Crystal record: Sc2Zn5Cd (Amm2)

This crystal was built from Sc2Zn5In (Amm2) by replacing In by Cd.

How was it computed?
We optimised the atoms and lattice with plane-wave r2SCAN in VASP, keeping the symmetry. For comparison we relaxed it with PBEsol (VASP) and the machine-learned potential MACE-MPA-0.

Computing times, on virtual CPUs of a shared Intel Xeon server
Method | k-points | One run
r2SCAN (VASP) | 9×8×8 | 3 min on 8 CPUs
PBEsol (VASP) | 9×8×8 | 5.8 min on 1 CPU
MACE-MPA-0 | n/a | under 1 s on 1 CPU
One run is the wall time to compute the 8-atom cell from scratch, at fixed geometry with those k-points, plus any analysis of its bands, orbitals and charges, which differs between methods.

The density of states is a broadened average over interpolated bands, and can be 20% or more from the value at the Fermi level itself.

Where are the atoms?
The crystal is orthorhombic, Amm2 (No. 38), with a = 4.374 Å, b = 6.380 Å, c = 9.797 Å. Its sites are Sc 2a (0, 0, 0.973), 2b (1/2, 0, 0.703); Zn 2a (0, 0, 0.511), 4d (0, 0.219, 0.252), 4e (1/2, 0.209, 0.433); Cd 2b (1/2, 0, 0.167).

What does the calculation predict?
Formation energy (eV/atom): r2SCAN gives −0.293, PBEsol gives −0.284, MACE-MPA-0 gives −0.276
Volume per atom (Å³): r2SCAN gives 17.09, PBEsol gives 16.67, MACE-MPA-0 gives 17.44
Bulk modulus (GPa): MACE-MPA-0 gives 66
Density of states at E_F (states/eV per atom): r2SCAN gives 0.44, PBEsol gives 0.48

It has no band gap in r2SCAN, and the states at the Fermi level are mainly Sc d and Zn p.

What is known of its stability?
At 0 K, MACE-MPA-0 finds no imaginary vibration in a supercell of 64 atoms.